Relaxed structures: InGaS3

The amount of Cd in InGaS3 was varied, by putting it in place of one In atom (6-fold site) in cells of 30 and 20 atoms. In each cell the atoms and the lattice relaxed.

Cd substituting for In (6-fold site) in InGaS3 (Cm), 16.7% Cd, spin-polarized, relaxed in PBE (VASP):
30
Lattice="-1.6684 -3.7868 7.0682 8.533 -5.6386 0.2952 8.5457 5.6562 0.2636" pbc="T T T"
S 2.954 0.023 0.867
S 11.337 -1.887 1.153
S 11.422 1.895 1.175
Ga 6.744 -1.882 1.63
Ga 6.639 1.809 1.572
Ga 15.186 0.083 1.831
S 7.944 3.764 1.816
S 7.991 -3.775 1.935
S 7.877 0.009 2.275
Ga 2.629 -1.865 2.359
Ga 11.086 0.009 2.647
Ga 11.127 -3.76 2.668
S 4.887 -1.91 3.172
S 4.865 1.92 3.176
S 13.417 -0.022 3.464
S 2.042 -3.804 3.994
S 10.506 -5.64 4.189
S 10.583 -1.861 4.273
In 4.623 -3.76 5.032
Cd 4.57 -0.015 5.041
S 7.352 -7.577 5.078
In 13.229 -1.91 5.409
In 0.18 -3.774 5.712
S 7.168 -3.751 5.817
In 8.661 -5.664 5.922
In 8.722 -1.875 5.953
S 7.141 0.01 6.026
S 3.891 -1.945 6.641
S 3.993 -5.647 6.65
S 12.386 -3.735 6.928

Cd substituting for In (6-fold site) in InGaS3 (Cm), 25% Cd, spin-polarized, relaxed in PBE (VASP):
20
Lattice="0.0056 -7.5266 -0.0166 8.6095 1.8761 0.3416 -1.6293 3.7803 7.0562" pbc="T T T"
S 2.864 -3.741 0.906
S 2.94 -0.028 0.91
Ga 6.696 -1.823 1.6
Ga 6.688 1.816 1.609
S 8.004 -3.768 1.904
S 7.982 -0.002 2.086
Ga 2.681 -1.88 2.436
Ga 2.677 1.873 2.409
S 4.957 -1.912 3.219
S 4.936 1.926 3.217
S 2.114 -3.743 4.02
S 2.031 -0.005 3.951
Cd 4.709 0.008 5.062
In 4.722 3.78 5.169
S 7.444 3.787 5.181
In 0.224 -3.763 5.705
In 0.2 0.031 5.683
S 7.252 0.001 6.115
S 3.97 -1.883 6.664
S 3.98 1.903 6.666
